Relaxed structures: Rh2Al9

Films of Rh2Al9 with (001) faces were cut to different thicknesses. Each has the bulk's composition, and bare surfaces. The in-plane lattice was held at the bulk's, and all atoms relaxed.

Rh2Al9 (P21/c), relaxed in PBEsol (VASP):
{"group": "P2_1/c", "cell": {"a": 6.319, "b": 6.417, "c": 8.674, "beta": 95.12}, "sites": [["Al", "2d", 0.5, 0, 0.5], ["Al", "4e", 0.0989, 0.0233, 0.2308], ["Al", "4e", 0.1108, 0.6966, 0.0036], ["Al", "4e", 0.29, 0.106, 0.9603], ["Al", "4e", 0.4045, 0.7139, 0.2713], ["Rh", "4e", 0.2354, 0.1221, 0.6684]]}

The (001) surface of Rh2Al9 (P21/c), 4.3 Å film, relaxed in PBEsol (VASP):
11
Lattice="6.3191 0 0 0 6.4165 0 0 0 16.987" pbc="T T F"
Al 4.03 1.871 6.553
Al 0.253 2.798 6.62
Rh 1.807 0.923 7.143
Al 0.823 5.216 8.068
Al 3.547 0 8.493
Al 2.255 2.833 8.479
Al 4.838 3.584 8.508
Al 6.27 1.2 8.919
Rh 5.286 5.493 9.844
Al 0.521 3.618 10.367
Al 3.063 4.546 10.434

The (001) surface of Rh2Al9 (P21/c), 8.6 Å film, relaxed in PBEsol (VASP):
22
Lattice="6.3191 0 0 0 6.4165 0 0 0 21.3067" pbc="T T F"
Al 0.337 2.952 6.603
Al 3.815 2.026 6.662
Rh 1.668 0.953 7.16
Al 0.906 5.138 8.197
Al 5.84 1.095 8.344
Al 3.396 6.17 8.339
Al 4.784 3.68 8.503
Al 2.125 2.599 8.877
Rh 5.276 5.663 9.909
Al 1.132 0.31 10.58
Al 3.028 4.704 10.596
Al 4.452 1.495 10.711
Al 0.029 3.518 10.726
Rh 2.204 2.455 11.398
Al 5.356 5.808 12.429
Al 2.696 0.472 12.804
Al 4.084 2.961 12.967
Al 1.64 4.303 12.962
Al 0.255 1.93 13.109
Rh 5.812 4.162 14.147
Al 3.665 5.234 14.645
Al 0.824 6.16 14.704

The (001) surface of Rh2Al9 (P21/c), 13.0 Å film, relaxed in PBEsol (VASP):
33
Lattice="6.3191 0 0 0 6.4165 0 0 0 25.6263" pbc="T T F"
Al 3.848 1.949 6.57
Al 0.35 2.919 6.6
Rh 1.677 0.923 7.103
Al 0.918 5.143 8.222
Al 4.744 3.712 8.372
Al 3.406 6.231 8.364
Al 5.929 1.148 8.485
Al 2.168 2.524 8.842
Rh 5.266 5.625 9.907
Al 6.299 3.418 10.533
Al 3.017 4.608 10.487
Al 1.165 0.154 10.748
Al 4.335 1.39 10.783
Rh 2.118 2.413 11.373
Al 5.224 5.744 12.456
Al 0.066 1.925 12.83
Al 3.934 3.208 12.813
Al 1.482 4.492 12.796
Al 2.643 0.673 13.171
Rh 5.749 4.003 14.254
Al 3.532 5.027 14.844
Al 0.383 6.262 14.878
Al 4.85 1.808 15.139
Al 1.568 2.999 15.093
Rh 2.601 0.792 15.72
Al 5.699 3.893 16.784
Al 1.938 5.268 17.141
Al 4.461 0.186 17.262
Al 3.123 2.704 17.255
Al 0.63 1.273 17.405
Rh 6.19 5.493 18.524
Al 1.198 3.498 19.027
Al 4.019 4.467 19.057
